Relaxed structures: In5AlAs6

One point defect at a time was put into In5AlAs6: In vacancy (site 1 of 5); As-on-In antisite (site 4 of 5). The perfect cell has 36 atoms. Its lattice was held, and the atoms relaxed.

In5AlAs6 (C2), relaxed in r2SCAN+D4:
{"group": "C2", "cell": {"a": 6.011, "b": 18.03, "c": 6.014, "beta": 90.0}, "sites": [["Al", "2b", 0, 0.4999, 0.5], ["As", "4c", 0.2389, 0.5786, 0.7368], ["As", "4c", 0.239, 0.4213, 0.2629], ["As", "4c", 0.2499, 0.75, 0.2455], ["In", "2a", 0, 0.0001, 0], ["In", "2a", 0, 0.3366, 0], ["In", "2a", 0, 0.6634, 0], ["In", "2b", 0, 0.1656, 0.5], ["In", "2b", 0, 0.8345, 0.5]]}

A neutral In vacancy (site 1 of 5) in In5AlAs6 (C2), 36-atom cell, relaxed in r2SCAN:
35
Lattice="6.0335 0 6.0326 -3.0167 9.0457 6.0326 -3.0167 -9.0457 6.0326" pbc="T T T"
In 0 -3.013 3.016
Al 3.005 0.037 3.049
As 1.566 -1.434 4.446
As -1.541 -4.529 4.546
As -1.55 1.428 4.455
In 3.017 -2.964 6.033
In -3.01 2.964 6.038
In 0.069 0.051 6.064
As 1.494 -4.518 7.525
As 1.751 1.524 7.489
As -1.475 4.516 7.519
As -1.467 -7.618 7.61
As -1.578 -1.422 7.611
As 4.468 -1.434 7.619
In -3.017 -5.976 9.049
Al -3.017 0.012 9.049
Al 3.029 0.037 9.016
In 0.097 2.956 8.981
In 2.92 -6.09 9.117
In -0.049 -3.027 9.096
As -4.455 -1.422 10.487
As 1.576 -1.414 10.458
As -1.547 1.441 10.461
As 1.265 -7.522 10.609
As 1.522 4.528 10.573
As -1.362 -4.652 10.706
In 2.948 -8.995 12.034
In -2.957 -2.998 12.03
In 2.957 -2.998 12.1
In 0 -0.007 12.065
In -3.024 2.964 12.059
As 1.362 -4.652 13.424
As -1.576 -1.414 13.672
As 1.548 1.441 13.669
In 0.049 -3.027 15.035

A neutral In vacancy (site 1 of 5) in In5AlAs6 (C2), 36-atom cell, relaxed in PBEsol:
35
Lattice="6.0157 0 6.0186 -3.0068 9.0212 6.0176 -3.0068 -9.0212 6.0176" pbc="T T T"
In 0 -2.997 3.009
As 1.562 -1.414 4.441
As -1.525 1.428 4.446
As -1.544 -4.515 4.527
In 3.008 -2.955 6.018
In -2.995 2.952 6.026
In 0.091 0.071 6.091
As 1.819 1.609 7.403
As 1.494 -4.512 7.512
As -1.462 4.506 7.509
As -1.481 -7.593 7.589
As -1.56 -1.441 7.591
As 4.455 -1.414 7.596
In 0.11 2.916 8.947
In -3.006 -5.919 9.027
Al -3.006 -0.011 9.027
Al 2.999 0.07 8.982
Al 0.01 -8.951 9.072
In 2.899 -6.105 9.107
In -0.057 -3.046 9.099
As 1.573 -1.414 10.429
As -1.541 1.434 10.435
As -4.453 -1.441 10.462
As 1.516 4.509 10.542
As 1.191 -7.412 10.651
As -1.3 -4.703 10.743
In 2.919 -8.95 11.963
In -2.929 -3.004 11.988
In 0.001 -0.016 12.036
In -3.018 2.952 12.027
In 2.932 -3.004 12.084
As 1.303 -4.703 13.329
As -1.57 -1.414 13.643
As 1.544 1.434 13.636
In 0.059 -3.046 14.973

A neutral In vacancy (site 1 of 5) in In5AlAs6 (C2), 36-atom cell, relaxed in r2SCAN+D4:
35
Lattice="6.0114 0 6.0143 -3.0057 9.0151 6.0143 -3.0057 -9.0151 6.0143" pbc="T T T"
In 0 -3.003 3.007
Al 2.994 0.044 3.043
As 1.559 -1.427 4.433
As -1.539 1.424 4.442
As -1.538 -4.513 4.532
In 3.006 -2.953 6.014
In -2.999 2.951 6.022
In 0.073 0.055 6.054
As 1.489 -4.503 7.502
As 1.764 1.537 7.45
As -1.468 4.502 7.496
As -1.466 -7.591 7.587
As -1.571 -1.423 7.59
As 4.452 -1.427 7.595
In 0.102 2.942 8.949
In -3.006 -5.942 9.021
Al -3.006 0.008 9.021
Al 3.018 0.044 8.985
In 2.904 -6.073 9.094
In -0.05 -3.024 9.075
As 1.571 -1.407 10.424
As -1.54 1.435 10.426
As -4.441 -1.423 10.453
As 1.517 4.512 10.54
As 1.241 -7.478 10.592
As -1.338 -4.655 10.694
In 2.933 -8.96 11.989
In -2.94 -2.991 11.991
In 0 -0.007 12.029
In -3.012 2.951 12.021
In 2.94 -2.991 12.066
As 1.338 -4.655 13.363
As -1.571 -1.407 13.633
As 1.54 1.435 13.631
In 0.05 -3.024 14.982

A neutral As-on-In antisite (site 4 of 5) in In5AlAs6 (C2), 36-atom cell, relaxed in r2SCAN:
36
Lattice="6.0335 0 6.0326 -3.0167 9.0457 6.0326 -3.0167 -9.0457 6.0326" pbc="T T T"
In -0.005 -2.998 3.021
Al 3.018 0.001 3.024
In 0.008 2.989 3.019
As 1.573 -1.424 4.446
As -1.576 1.424 4.446
As -1.513 -4.525 4.556
In 3.02 -2.955 6.029
In 0 -0.001 6.033
In 6.027 -0.001 6.033
In 3.018 2.963 6.039
As 1.513 -4.525 7.509
As -1.513 4.525 7.516
As -1.436 -7.631 7.617
As -1.573 -1.424 7.619
As 4.457 -1.425 7.621
As 1.576 1.424 7.619
In 0.005 -2.998 9.044
Al -3.018 0.001 9.042
Al 3.017 0.001 9.049
In -0.008 2.989 9.046
As 1.442 -7.619 10.482
As -4.459 -1.421 10.476
As 1.577 -1.425 10.476
As -1.581 1.415 10.481
As -1.504 -4.521 10.582
As 1.512 4.532 10.565
In -3.017 -2.967 12.065
In 3.014 -2.955 12.069
In 0.006 -0.001 12.065
In -3.017 2.953 12.065
In 3.016 2.963 12.059
As 1.505 -4.514 13.565
As 1.575 1.427 13.648
As -1.574 -1.421 13.654
As 0 -2.985 15.081
In 0 2.993 15.081

A neutral As-on-In antisite (site 4 of 5) in In5AlAs6 (C2), 36-atom cell, relaxed in PBEsol:
36
Lattice="6.0157 0 6.0186 -3.0068 9.0212 6.0176 -3.0068 -9.0212 6.0176" pbc="T T T"
In -0.013 -2.993 3.023
Al 3.006 0.003 3.022
In 0.005 2.983 3.02
As 1.564 -1.425 4.437
As -1.567 1.418 4.438
As -1.519 -4.514 4.554
In 3.021 -2.943 6.006
In 0.001 -0.004 6.018
In 6.012 -0.005 6.022
In 3.004 2.955 6.03
As 1.521 -4.514 7.482
As -1.515 4.512 7.503
As -1.434 -7.604 7.596
As -1.563 -1.425 7.599
As 4.449 -1.425 7.603
As 1.568 1.418 7.598
In 0.015 -2.993 9.013
Al -3.005 0.003 9.014
Al 3.009 -0.002 9.027
In -0.004 2.983 9.016
As 1.445 -7.594 10.465
As -4.44 -1.425 10.454
As 1.568 -1.425 10.452
As -1.572 1.417 10.457
As 1.527 4.529 10.52
As -1.49 -4.509 10.55
In -3.006 -2.974 12.036
In 2.996 -2.943 12.049
In 0.005 -0.005 12.033
In -3.006 2.949 12.036
In 3.013 2.955 12.025
As 1.483 -4.492 13.552
As -1.572 -1.425 13.617
As 1.566 1.427 13.607
As 0.002 -2.967 15.045
In 0.002 2.986 15.045

A neutral As-on-In antisite (site 4 of 5) in In5AlAs6 (C2), 36-atom cell, relaxed in r2SCAN+D4:
36
Lattice="6.0114 0 6.0143 -3.0057 9.0151 6.0143 -3.0057 -9.0151 6.0143" pbc="T T T"
In -0.006 -2.989 3.013
Al 3.006 0.001 3.015
In 0.007 2.98 3.012
As 1.567 -1.419 4.432
As -1.57 1.418 4.432
As -1.509 -4.51 4.544
In 3.01 -2.944 6.009
In 0 -0.001 6.014
In 6.005 -0.002 6.015
In 3.006 2.952 6.022
As 1.509 -4.51 7.484
As -1.509 4.509 7.492
As -1.432 -7.604 7.594
As -1.567 -1.419 7.597
As 4.441 -1.42 7.599
As 1.57 1.418 7.596
In 0.006 -2.989 9.015
Al -3.006 0.001 9.014
Al 3.006 0 9.021
In -0.007 2.98 9.017
As -4.441 -1.416 10.444
As 1.57 -1.42 10.444
As -1.574 1.411 10.449
As 1.437 -7.593 10.45
As 1.509 4.518 10.531
As -1.497 -4.506 10.55
In -3.006 -2.958 12.029
In 3.001 -2.944 12.034
In 0.006 -0.002 12.028
In -3.006 2.942 12.029
In 3.005 2.952 12.021
As 1.497 -4.497 13.526
As -1.57 -1.416 13.613
As 1.569 1.422 13.607
As 0 -2.973 15.036
In 0 2.984 15.036
